Relaxed structures: Pt5Cu7

Films of Pt5Cu7 with (010) faces were cut to different thicknesses. Each has the bulk's composition, and bare surfaces. Indices refer to the conventional cell of the ordered crystal (C2/m). On the cubic axes of the simpler crystal in which Cu and Pt aren't told apart, (010) is of the type {110}. The in-plane lattice was held at the bulk's, and all atoms relaxed.

Pt5Cu7 (C2/m), relaxed in PBEsol:
{"group": "C2/m", "cell": {"a": 8.793, "b": 8.094, "c": 4.487, "beta": 101.33}, "sites": [["Cu", "2d", 0, 0.5, 0.5], ["Cu", "4h", 0, 0.1706, 0.5], ["Cu", "8j", 0.2486, 0.3309, 0.7508], ["Pt", "2a", 0, 0, 0], ["Pt", "4g", 0, 0.3329, 0], ["Pt", "4i", 0.2464, 0, 0.7328]]}

The (010) surface of Pt5Cu7 (C2/m), 4.0 Å film, relaxed in r2SCAN:
12
Lattice="4.5084 0.0089 0 -1.7181 8.6689 0 0 0 15.7609" pbc="T T F"
Pt 0 0 6.564
Cu 2.991 2.14 6.635
Cu 1.395 4.339 6.635
Cu -0.2 6.538 6.635
Cu 2.254 0.004 7.88
Pt 0.768 2.199 7.88
Pt -0.859 4.334 7.88
Pt 2.023 6.479 7.88
Cu 2.991 2.14 9.126
Cu 1.395 4.339 9.126
Cu -0.2 6.538 9.126
Pt 0 0 9.197

The (010) surface of Pt5Cu7 (C2/m), 4.0 Å film, relaxed in PBEsol:
12
Lattice="4.4868 0 0 -1.7268 8.6215 0 0 0 15.7609" pbc="T T F"
Pt 0 0 6.566
Cu 2.959 2.118 6.636
Cu 1.38 4.311 6.635
Cu -0.199 6.504 6.636
Cu 2.243 0 7.88
Pt 0.744 2.183 7.88
Pt -0.863 4.311 7.88
Pt 2.016 6.438 7.88
Cu 2.959 2.118 9.125
Cu 1.38 4.311 9.126
Cu -0.199 6.504 9.125
Pt 0 0 9.194

The (010) surface of Pt5Cu7 (C2/m), 8.1 Å film, relaxed in r2SCAN:
24
Lattice="4.5084 0.0089 0 -1.7181 8.6689 0 0 0 19.8076" pbc="T T F"
Pt 0 0 6.593
Cu 1.395 4.339 6.647
Cu 3.001 2.142 6.67
Cu -0.211 6.535 6.67
Pt 0.777 2.204 7.825
Pt 2.013 6.473 7.825
Cu 2.254 0.004 7.863
Pt -0.859 4.334 7.861
Pt 0 0 9.229
Cu 2.95 2.165 9.271
Cu 1.395 4.339 9.257
Cu -0.16 6.513 9.271
Cu 0.699 2.179 10.536
Cu 2.091 6.499 10.536
Cu 2.254 0.004 10.551
Pt -0.859 4.334 10.579
Pt 0 0 11.947
Cu 1.395 4.339 11.945
Pt 2.872 2.139 11.982
Pt -0.082 6.539 11.982
Cu 0.648 2.201 13.138
Cu 2.142 6.477 13.138
Cu 2.254 0.004 13.16
Pt -0.859 4.334 13.214

The (010) surface of Pt5Cu7 (C2/m), 8.1 Å film, relaxed in PBEsol:
24
Lattice="4.4868 0 0 -1.7268 8.6215 0 0 0 19.8076" pbc="T T F"
Pt 0 0 6.608
Cu 2.974 2.12 6.68
Cu 1.38 4.311 6.653
Cu -0.214 6.501 6.68
Pt 0.759 2.19 7.84
Pt 2.001 6.431 7.84
Cu 2.243 0 7.876
Pt -0.863 4.311 7.868
Pt 0 0 9.234
Cu 2.93 2.143 9.272
Cu 1.38 4.311 9.26
Cu -0.17 6.479 9.272
Cu 2.243 0 10.548
Cu 0.693 2.168 10.536
Cu 2.067 6.454 10.536
Pt -0.863 4.311 10.573
Pt 0 0 11.939
Cu 1.38 4.311 11.931
Pt 2.864 2.12 11.968
Pt -0.104 6.501 11.968
Cu 0.65 2.191 13.127
Cu 2.11 6.431 13.127
Cu 2.243 0 13.155
Pt -0.863 4.311 13.2

The (010) surface of Pt5Cu7 (C2/m), 12.1 Å film, relaxed in r2SCAN:
36
Lattice="4.5084 0.0089 0 -1.7181 8.6689 0 0 0 23.8544" pbc="T T F"
Pt 0 0 6.588
Cu 1.395 4.339 6.647
Cu 2.988 2.128 6.664
Cu -0.198 6.55 6.664
Pt 0.763 2.203 7.828
Pt -0.859 4.334 7.812
Pt 2.028 6.475 7.828
Cu 2.254 0.004 7.869
Pt 0 0 9.247
Cu 2.943 2.174 9.264
Cu 1.395 4.339 9.259
Cu -0.153 6.504 9.264
Cu 2.254 0.004 10.551
Cu 0.682 2.183 10.555
Pt -0.859 4.334 10.572
Cu 2.108 6.495 10.555
Pt 0 0 11.927
Pt 2.86 2.144 11.927
Cu 1.395 4.339 11.927
Pt -0.069 6.534 11.927
Cu 2.254 0.004 13.303
Cu 0.682 2.183 13.3
Pt -0.859 4.334 13.282
Cu 2.108 6.495 13.3
Pt 0 0 14.607
Cu 2.943 2.174 14.59
Cu 1.395 4.339 14.596
Cu -0.153 6.504 14.59
Cu 2.254 0.004 15.986
Pt 0.763 2.203 16.027
Pt -0.859 4.334 16.042
Pt 2.028 6.475 16.027
Cu 2.988 2.128 17.19
Cu 1.395 4.339 17.207
Cu -0.198 6.55 17.19
Pt 0 0 17.267

The (010) surface of Pt5Cu7 (C2/m), 12.1 Å film, relaxed in PBEsol:
36
Lattice="4.4868 0 0 -1.7268 8.6215 0 0 0 23.8544" pbc="T T F"
Pt 0 0 6.614
Cu 2.961 2.108 6.685
Cu 1.38 4.311 6.665
Cu -0.201 6.514 6.685
Pt -0.863 4.311 7.836
Cu 2.243 0 7.89
Pt 0.745 2.189 7.853
Pt 2.015 6.432 7.853
Pt 0 0 9.261
Cu 2.923 2.151 9.275
Cu 1.38 4.311 9.273
Cu -0.163 6.471 9.275
Cu 2.243 0 10.556
Cu 0.676 2.173 10.564
Pt -0.863 4.311 10.579
Cu 2.084 6.448 10.564
Pt 0 0 11.927
Pt 2.849 2.124 11.927
Cu 1.38 4.311 11.927
Pt -0.089 6.497 11.927
Cu 2.243 0 13.298
Cu 0.676 2.173 13.291
Pt -0.863 4.311 13.276
Cu 2.084 6.448 13.291
Pt 0 0 14.593
Cu 2.923 2.151 14.579
Cu 1.38 4.311 14.581
Cu -0.163 6.471 14.579
Cu 2.243 0 15.964
Pt 0.745 2.189 16.002
Pt -0.863 4.311 16.018
Pt 2.015 6.432 16.002
Pt 0 0 17.241
Cu 2.961 2.108 17.169
Cu 1.38 4.311 17.19
Cu -0.201 6.514 17.169
